Relaxed structures from a DFT study of a vacancy on O's site in Ga2O3 (C2/m); threefold (two tetrahedral Ga neighbors) O site, neutral

They can include metastable forms, forms that only their symmetry keeps from distorting, and reference structures, such as a clean host or a free molecule. Many lattices were held, and may come from another functional.

A supercell with the defect (36 Ga and 53 O atoms), relaxed in r2SCAN:
89
Lattice="0 9.1397 0 7.5287 4.5699 -5.651 -10.8849 0 -5.6579" pbc="T T T"
O -3.644 6.098 -9.937
O -3.661 9.14 -9.949
O -3.644 12.182 -9.936
Ga -2.651 4.57 -9.643
Ga -2.653 7.623 -9.642
Ga -2.652 10.657 -9.642
O -5.904 4.571 -9.104
O 0.239 6.084 -9.089
O -5.929 7.62 -9.108
O 0.242 9.141 -9.084
O -5.929 10.662 -9.107
O 0.236 12.197 -9.09
O -2.185 4.57 -7.87
O -2.194 7.625 -7.867
O -2.193 10.656 -7.867
Ga -5.444 4.571 -7.313
Ga 0.771 5.859 -7.299
Ga -5.448 7.617 -7.325
Ga 0.716 9.141 -7.305
Ga -5.448 10.665 -7.324
Ga 0.772 12.424 -7.301
O -4.444 3.045 -7.045
O -4.444 6.097 -7.045
O 1.651 7.54 -7.027
O -4.454 9.141 -7.035
O 1.651 10.743 -7.027
Ga -8.663 1.53 -6.7
Ga -2.52 3.045 -6.714
Ga -8.665 4.57 -6.689
Ga 3.729 4.569 -6.67
Ga -2.521 6.096 -6.713
Ga -8.663 7.609 -6.7
Ga 3.551 7.612 -6.704
Ga -2.534 9.14 -6.705
Ga 3.551 10.668 -6.705
O -6.785 1.525 -6.016
O -0.643 3.052 -6.005
O -6.779 4.571 -6.002
O 5.547 4.57 -6.011
O -0.645 6.092 -6.005
O -6.785 7.616 -6.016
O 5.464 7.607 -6.022
O -0.637 9.14 -6.006
O 5.465 10.673 -6.022
O -8.839 3.051 -5.294
O -2.716 4.571 -5.306
O -8.839 6.089 -5.294
O 3.427 6.054 -5.307
O -2.704 7.625 -5.302
O -8.852 9.141 -5.307
O 3.413 9.14 -5.301
O -2.703 10.659 -5.301
O 3.427 12.226 -5.308
Ga -6.951 3.041 -4.574
Ga -0.832 4.57 -4.621
Ga -6.951 6.101 -4.574
Ga 5.338 6.102 -4.592
Ga -0.802 7.61 -4.631
Ga -6.967 9.141 -4.606
Ga 5.311 9.141 -4.619
Ga -0.802 10.67 -4.63
Ga 5.338 12.179 -4.592
O -5.033 3.044 -4.285
O 1.106 4.569 -4.345
O -5.033 6.097 -4.284
O 1.106 7.613 -4.261
O -5.049 9.141 -4.267
O 1.106 10.665 -4.261
Ga -4.048 1.52 -4.009
Ga 2.091 3.052 -3.98
Ga -4.047 4.571 -4
Ga 2.091 6.087 -3.98
Ga -4.047 7.622 -4.008
Ga 2.094 9.139 -3.972
O -1.159 9.14 -3.45
O -1.181 3.045 -3.443
O -1.177 6.093 -3.443
O -3.643 1.489 -2.206
O 2.571 3.056 -2.209
O -3.622 4.57 -2.207
O 2.571 6.083 -2.209
O -3.636 7.649 -2.205
O 2.566 9.139 -2.2
Ga -0.706 3.049 -1.668
Ga -0.705 6.091 -1.668
Ga -0.645 9.14 -1.689
O 0.311 1.538 -1.376
O 0.299 4.57 -1.385
O 0.311 7.603 -1.376

A supercell with the defect (64 Ga and 95 O atoms), relaxed in r2SCAN:
159
Lattice="0 -12.1863 0 10.8849 0 5.6579 -2.7817 -6.0931 11.3065" pbc="T T T"
O -0.285 -10.659 1.377
O -0.307 -7.618 1.369
O -0.307 -4.569 1.369
O -0.285 -1.528 1.376
Ga 0.71 -12.186 1.668
Ga 0.707 -9.132 1.668
Ga 0.689 -6.093 1.667
Ga 0.707 -3.054 1.668
O 3.588 -10.675 2.213
O 3.593 -7.624 2.22
O 3.594 -4.564 2.22
O 3.588 -1.512 2.213
O 1.163 -12.186 3.445
O 1.16 -9.131 3.445
O 1.16 -6.093 3.443
O 1.16 -3.055 3.444
Ga 4.115 -10.916 4.005
Ga 4.062 -7.678 3.999
Ga 4.063 -4.51 3.999
Ga 4.115 -1.271 4.005
O 5.012 -9.253 4.28
O 5.018 -6.094 4.28
O 5.013 -2.934 4.28
Ga 0.831 -13.713 4.603
Ga 7.094 -12.186 4.644
Ga 0.831 -10.659 4.604
Ga 6.913 -9.151 4.611
Ga 0.818 -7.615 4.606
Ga 6.926 -6.093 4.604
Ga 0.818 -4.57 4.606
Ga 6.913 -3.035 4.611
O 2.706 -13.706 5.302
O 8.908 -12.186 5.305
O 2.706 -10.667 5.302
O 8.824 -9.155 5.293
O 2.714 -7.622 5.299
O 8.825 -6.093 5.291
O 2.714 -4.564 5.299
O 8.824 -3.031 5.292
O 0.632 -12.186 6.011
O 6.787 -10.706 6.004
O 0.646 -9.136 6.009
O 6.772 -7.629 6.01
O 0.652 -6.093 6.006
O 6.772 -4.558 6.01
O 0.646 -3.05 6.008
O 6.787 -1.481 6.004
Ga 2.523 -12.186 6.69
Ga 8.698 -10.654 6.721
Ga 2.55 -9.149 6.683
Ga 8.666 -7.617 6.696
Ga 2.549 -6.093 6.692
Ga 8.666 -4.57 6.696
Ga 2.549 -3.036 6.683
Ga 8.698 -1.533 6.721
O 4.468 -12.186 6.948
O -1.693 -13.712 7.04
O -1.693 -10.661 7.04
O 4.463 -9.14 7.04
O -1.686 -7.618 7.035
O 4.458 -6.093 7.045
O -1.685 -4.569 7.035
O 4.462 -3.045 7.04
Ga -0.684 -15.231 7.322
Ga 5.444 -13.705 7.324
Ga -0.695 -12.186 7.326
Ga 5.444 -10.667 7.324
Ga -0.684 -9.142 7.322
Ga 5.449 -7.615 7.336
Ga -0.684 -6.093 7.314
Ga 5.449 -4.57 7.336
O 2.195 -13.707 7.864
O 8.338 -12.187 7.864
O 2.195 -10.665 7.864
O 8.311 -9.14 7.865
O 2.194 -7.62 7.854
O 8.307 -6.093 7.858
O 2.194 -4.566 7.854
O 8.311 -3.047 7.865
O -0.212 -15.225 9.099
O 5.922 -13.704 9.097
O -0.225 -12.186 9.105
O 5.922 -10.667 9.097
O -0.212 -9.147 9.099
O 5.926 -7.616 9.111
O -0.223 -6.093 9.094
O 5.927 -4.569 9.111
Ga 2.65 -13.709 9.644
Ga 8.802 -12.186 9.65
Ga 2.65 -10.663 9.644
Ga 8.793 -9.139 9.646
Ga 2.655 -7.617 9.633
Ga 8.784 -6.093 9.637
Ga 2.655 -4.568 9.633
Ga 8.793 -3.047 9.646
O 3.655 -15.232 9.932
O 9.791 -13.713 9.932
O 3.659 -12.186 9.916
O 9.791 -10.659 9.932
O 3.655 -9.14 9.932
O 9.782 -7.613 9.931
O 3.652 -6.093 9.938
O 9.782 -4.573 9.93
Ga -0.56 -16.75 10.257
Ga 5.563 -15.23 10.262
Ga -0.569 -13.708 10.269
Ga 5.565 -12.186 10.265
Ga -0.569 -10.664 10.269
Ga 5.563 -9.142 10.262
Ga -0.56 -7.623 10.257
Ga 5.563 -6.093 10.269
O 1.319 -16.757 10.944
O 1.319 -7.616 10.944
O 7.453 -15.232 10.957
O 1.319 -13.707 10.959
O 7.457 -12.186 10.956
O 1.319 -10.665 10.959
O 7.453 -9.14 10.956
O 7.455 -6.093 10.959
O -0.738 -15.229 11.667
O 5.398 -13.709 11.665
O -0.743 -12.186 11.676
O 5.398 -10.663 11.665
O -0.737 -9.144 11.667
O 5.397 -7.613 11.672
O -0.75 -6.093 11.651
O 5.398 -4.573 11.673
Ga 1.149 -15.244 12.38
Ga 7.286 -13.711 12.361
Ga 1.151 -12.187 12.373
Ga 7.285 -10.663 12.361
Ga 1.15 -9.13 12.38
Ga 7.29 -7.617 12.359
Ga 1.133 -6.094 12.351
Ga 7.29 -4.57 12.359
O 3.068 -15.235 12.682
O 3.069 -12.187 12.678
O 3.069 -9.138 12.682
O 3.05 -6.094 12.701
Ga 4.049 -16.761 12.964
Ga 4.057 -13.711 12.972
Ga 4.057 -10.663 12.972
Ga 4.049 -7.613 12.964
O 6.916 -15.237 13.524
O 6.918 -12.187 13.522
O 6.916 -9.137 13.524
O 6.933 -6.094 13.528
O 4.472 -16.793 14.762
O 4.493 -13.724 14.759
O 4.493 -10.649 14.759
O 4.472 -7.579 14.762
Ga 7.396 -15.229 15.3
Ga 7.398 -12.186 15.299
Ga 7.396 -9.144 15.3
Ga 7.462 -6.093 15.287
O 8.413 -16.74 15.586
O 8.394 -13.709 15.592
O 8.394 -10.664 15.592
O 8.413 -7.633 15.586

A supercell with the defect (36 Ga and 53 O atoms), relaxed in HSE06:
89
Lattice="0 9.1259 0 7.529 4.563 -5.6313 -10.8985 0 -5.6559" pbc="T T T"
O -3.654 6.088 -9.919
O -3.672 9.126 -9.931
O -3.654 12.162 -9.919
Ga -2.67 4.563 -9.626
Ga -2.671 7.611 -9.625
Ga -2.671 10.64 -9.625
O -5.897 4.563 -9.085
O 0.242 6.076 -9.069
O -5.923 7.608 -9.087
O 0.249 9.126 -9.059
O -5.924 10.645 -9.087
O 0.24 12.176 -9.07
O -2.216 4.563 -7.855
O -2.225 7.613 -7.852
O -2.224 10.639 -7.853
Ga -5.45 4.563 -7.297
Ga 0.759 5.856 -7.279
Ga -5.453 7.605 -7.307
Ga 0.712 9.126 -7.283
Ga -5.453 10.648 -7.307
Ga 0.76 12.397 -7.281
O -4.46 3.04 -7.026
O -4.46 6.087 -7.026
O 1.643 7.53 -7.004
O -4.469 9.127 -7.018
O 1.643 10.724 -7.004
Ga -8.678 1.528 -6.697
Ga -2.534 3.039 -6.7
Ga -8.681 4.563 -6.686
Ga 3.741 4.562 -6.65
Ga -2.535 6.087 -6.7
Ga -8.678 7.597 -6.697
Ga 3.542 7.599 -6.686
Ga -2.547 9.126 -6.691
Ga 3.543 10.652 -6.687
O -6.801 1.523 -6.02
O -0.66 3.045 -5.995
O -6.794 4.563 -6.005
O 5.549 4.563 -6
O -0.662 6.084 -5.995
O -6.801 7.604 -6.02
O 5.46 7.595 -6.01
O -0.648 9.126 -5.999
O 5.461 10.657 -6.01
O -8.851 3.048 -5.282
O -2.726 4.564 -5.284
O 3.428 6.042 -5.283
O -8.851 6.077 -5.282
O -2.715 7.615 -5.279
O -8.864 9.126 -5.294
O 3.411 9.126 -5.275
O -2.713 10.64 -5.278
O 3.427 12.21 -5.284
Ga -6.962 3.036 -4.568
Ga -0.84 4.563 -4.607
Ga -6.962 6.09 -4.568
Ga 5.341 6.094 -4.569
Ga -0.81 7.597 -4.615
Ga -6.98 9.126 -4.598
Ga 5.311 9.126 -4.599
Ga -0.81 10.654 -4.615
Ga 5.341 12.158 -4.57
O -5.042 3.038 -4.281
O 1.104 4.562 -4.341
O -5.042 6.088 -4.28
O 1.103 7.601 -4.255
O -5.06 9.127 -4.266
O 1.103 10.649 -4.255
Ga -4.068 1.516 -4.004
Ga 2.08 3.048 -3.976
Ga -4.066 4.563 -3.995
Ga 2.079 6.077 -3.975
Ga -4.067 7.611 -4.003
Ga 2.08 9.125 -3.966
O -1.166 3.041 -3.43
O -1.163 6.083 -3.43
O -1.144 9.126 -3.437
O -3.67 1.483 -2.204
O 2.549 3.052 -2.207
O -3.648 4.562 -2.207
O 2.549 6.073 -2.207
O -3.664 7.64 -2.204
O 2.543 9.125 -2.197
Ga -0.702 3.044 -1.659
Ga -0.701 6.081 -1.658
Ga -0.634 9.126 -1.681
O 0.307 1.537 -1.367
O 0.293 4.562 -1.375
O 0.307 7.59 -1.367

A supercell with the defect (36 Ga and 53 O atoms), relaxed in PBEsol:
89
Lattice="0 9.148 0 7.5225 4.574 -5.6366 -10.8866 0 -5.6577" pbc="T T T"
O -3.653 6.102 -9.923
O -3.669 9.148 -9.935
O -3.653 12.192 -9.922
Ga -2.664 4.574 -9.629
Ga -2.666 7.629 -9.628
Ga -2.665 10.666 -9.627
O -5.919 4.575 -9.092
O 0.226 6.089 -9.071
O -5.943 7.627 -9.096
O 0.227 9.149 -9.066
O -5.944 10.672 -9.096
O 0.223 12.209 -9.072
O -2.185 4.574 -7.859
O -2.195 7.631 -7.856
O -2.194 10.664 -7.856
Ga -5.447 4.575 -7.305
Ga 0.769 5.865 -7.285
Ga -5.451 7.623 -7.316
Ga 0.712 9.149 -7.291
Ga -5.451 10.675 -7.316
Ga 0.77 12.433 -7.287
O -4.451 3.048 -7.038
O -4.451 6.102 -7.038
O 1.644 7.548 -7.014
O -4.462 9.149 -7.026
O 1.644 10.751 -7.014
Ga -8.668 1.531 -6.699
Ga -2.526 3.047 -6.707
Ga -8.669 4.573 -6.687
Ga 3.716 4.572 -6.659
Ga -2.527 6.101 -6.707
Ga -8.668 7.615 -6.699
Ga 3.542 7.618 -6.692
Ga -2.54 9.148 -6.699
Ga 3.543 10.676 -6.693
O -6.789 1.526 -6.01
O -0.647 3.055 -5.994
O -6.783 4.574 -5.995
O 5.536 4.573 -5.996
O -0.65 6.096 -5.994
O -6.789 7.622 -6.01
O 5.457 7.613 -6.006
O -0.643 9.148 -5.995
O 5.458 10.681 -6.006
O -8.843 3.053 -5.29
O -2.723 4.575 -5.3
O -8.843 6.094 -5.291
O 3.419 6.061 -5.295
O -2.711 7.632 -5.295
O -8.857 9.149 -5.305
O 3.405 9.148 -5.289
O -2.708 10.669 -5.294
O 3.418 12.235 -5.296
Ga -6.955 3.043 -4.567
Ga -0.839 4.574 -4.61
Ga -6.955 6.107 -4.567
Ga 5.33 6.107 -4.575
Ga -0.809 7.616 -4.617
Ga -6.972 9.149 -4.599
Ga 5.303 9.149 -4.603
Ga -0.808 10.679 -4.617
Ga 5.331 12.19 -4.576
O -5.036 3.046 -4.281
O 1.103 4.572 -4.344
O -5.036 6.102 -4.28
O 1.1 7.619 -4.251
O -5.054 9.149 -4.258
O 1.1 10.674 -4.25
Ga -4.056 1.521 -4.005
Ga 2.081 3.054 -3.971
Ga -4.054 4.574 -3.994
Ga 2.081 6.091 -3.971
Ga -4.056 7.628 -4.004
Ga 2.084 9.147 -3.962
O -1.194 3.048 -3.436
O -1.188 6.098 -3.436
O -1.171 9.148 -3.443
O -3.643 1.49 -2.205
O 2.573 3.058 -2.203
O -3.617 4.573 -2.205
O 2.573 6.087 -2.203
O -3.634 7.654 -2.204
O 2.569 9.146 -2.194
Ga -0.706 3.051 -1.665
Ga -0.705 6.095 -1.664
Ga -0.646 9.148 -1.684
O 0.306 1.539 -1.373
O 0.296 4.573 -1.384
O 0.306 7.609 -1.372
